Crystal record: LiSbVO4 (P4322)

The starting structure is that of LiCoSbO4 (P4322), with Co replaced by V.

Method
VASP relaxed the atoms and the lattice in PBE+U, with PBE PAW potentials (Li_sv, O, V_pv, Sb), a 520 eV cutoff, Gaussian smearing of 0.05 eV, U = 3.25 eV on V d and 4×4×3 k-points along the computed cell's own vectors. r2SCAN was run once at that geometry, with no U, from the same starting spins. The spins are collinear and spin–orbit coupling is left out, so no moment has an orbital part. An atom's moment is the part within a sphere round it, so the atoms' moments needn't add up to the cell's. In a test, such moments on V to Ni lay typically 0.2 to 0.4 μB from measured ordered moments. In a test, a search of spin orders like the one below ended with antiparallel spins for three in four known antiferromagnets, and with parallel ones for seven in eight ferromagnets.

Computing times, on virtual CPUs of a shared Intel Xeon server
Method | k-points | Work | Runs | Total CPU time
PBE+U (VASP) | 4×4×3 | 1 cell of 28 atoms, relaxed | 5 | 1.9 h
r2SCAN (VASP) | 4×4×3 | 1 cell of 28 atoms, fixed geometry | 1 | 40 min
A total includes any relaxation, mostly from another method's geometry, and further runs for band edges, spin states, other properties or references, whose cells and meshes can differ.

The PBE+U formation energy is against the pure elements, each relaxed by the same method but with no U on V. It includes the fitted corrections of Wang et al. (2021) that the Materials Project uses: −0.687 eV for each O and −1.700 eV for each V. In a test on known compounds, such values lay typically 0.05 eV per atom from measured enthalpies, and over 0.18 in one case of ten. It doesn't show whether the crystal is stable against other compounds.

Structure
The crystal is tetragonal (P4322). Its 28-atom cell in POSCAR format:
LiSbVO4
1.0
6.5178 0 0
0 6.5178 0
0 0 8.6349
Li O V Sb
4 16 4 4
Direct
0.6832 0.5 0.75
0.3168 0.5 0.25
0.5 0.6832 0.5
0.5 0.3168 0
0.7513 0.4953 0.509
0.2487 0.4953 0.491
0.4953 0.7513 0.741
0.5047 0.7513 0.259
0.4953 0.2487 0.759
0.5047 0.2487 0.241
0.7513 0.5047 0.991
0.2487 0.5047 0.009
0.0346 0.7184 0.7573
0.9654 0.7184 0.2427
0.7184 0.0346 0.4927
0.2816 0.0346 0.5073
0.7184 0.9654 0.0073
0.2816 0.9654 0.9927
0.9654 0.2816 0.2573
0.0346 0.2816 0.7427
0.7447 0.2553 0.375
0.2553 0.2553 0.625
0.7447 0.7447 0.125
0.2553 0.7447 0.875
0 0.6913 0.5
0.6913 0 0.75
0.3087 0 0.25
0 0.3087 0

Spin moments in μB, in the same order of atoms:
PBE+U: 0.00 0.00 0.00 0.00 0.00 0.00 0.00 0.00 0.00 0.00 0.00 0.00 −0.04 −0.04 −0.04 −0.04 −0.04 −0.04 −0.04 −0.04 1.02 1.02 1.02 1.02 0.00 0.00 0.00 0.00
r2SCAN: 0.00 0.00 0.00 0.00 0.01 0.01 0.01 0.01 0.01 0.01 0.01 0.01 −0.04 −0.04 −0.04 −0.04 −0.04 −0.04 −0.04 −0.04 0.99 0.99 0.99 0.99 0.00 0.00 0.00 0.00

Results
Net spin moment of the 28-atom cell: PBE+U gives 4.00 μB, r2SCAN gives 3.99 μB
Formation energy: PBE+U gives −2.066 eV/atom
Volume: PBE+U gives 13.10 Å³ per atom

In PBE+U the state given has parallel spins, and a gap at the computed k-points. Its spins started with sizes of 3 μB on V. The crystal was first relaxed from a start with parallel spins, and two other patterns of signs were then tried at that geometry. The first state is the one given. The nearest other had antiparallel spins that don't cancel, with a net moment of 2.00 μB for this cell, and lay within 1 meV per atom of V of it, above or below. So small a difference leaves the true order open. The relaxation kept the symmetry of the atoms and their starting spins. Any distortions of under 0.02 Å were then averaged out.